Relaxed structures: AmOCl

One point defect at a time was put into AmOCl: O vacancy; Cu interstitial. The perfect cell has 24 atoms. In each cell the atoms and the lattice relaxed.

A neutral O vacancy in AmOCl (P4/nmm), 24-atom cell, spin-polarized, relaxed in r2SCAN:
{"group": "I-4m2", "cell": {"a": 7.907, "c": 14.143}, "sites": [["Am", "8i", 0, 0.2541, 0.085], ["Am", "8i", 0, 0.2616, 0.5957], ["Cl", "8i", 0, 0.2463, 0.3186], ["Cl", "8i", 0, 0.2487, 0.817], ["O", "2a", 0, 0, 0], ["O", "4f", 0, 0.5, 0.5056], ["O", "8g", 0.2369, 0.2369, 0.5]]}

A neutral Cu interstitial in AmOCl (P4/nmm), 24-atom cell, spin-polarized, relaxed in PBEsol:
{"group": "I-4m2", "cell": {"a": 7.943, "c": 13.926}, "sites": [["Am", "8i", 0, 0.2451, 0.4168], ["Am", "8i", 0, 0.2545, 0.9173], ["Cl", "8i", 0, 0.2403, 0.1839], ["Cl", "8i", 0, 0.2518, 0.6814], ["Cu", "2c", 0, 0.5, 0.25], ["O", "2a", 0, 0, 0], ["O", "2b", 0, 0, 0.5], ["O", "4f", 0, 0.5, 0.0042], ["O", "8g", 0.2491, 0.2491, 0.5]]}

A neutral Cu interstitial in AmOCl (P4/nmm), 24-atom cell, spin-polarized, relaxed in r2SCAN (doubtful: it relaxed to a cell whose proportions differ from the given one's by over 8%):
{"group": "I-4m2", "cell": {"a": 7.902, "c": 15.221}, "sites": [["Am", "8i", 0, 0.2456, 0.4195], ["Am", "8i", 0, 0.2543, 0.9206], ["Cl", "8i", 0, 0.2471, 0.1774], ["Cl", "8i", 0, 0.25, 0.6749], ["Cu", "2c", 0, 0.5, 0.25], ["O", "2a", 0, 0, 0], ["O", "2b", 0, 0, 0.5], ["O", "4f", 0, 0.5, 0.0031], ["O", "8g", 0.2496, 0.2496, 0.5]]}
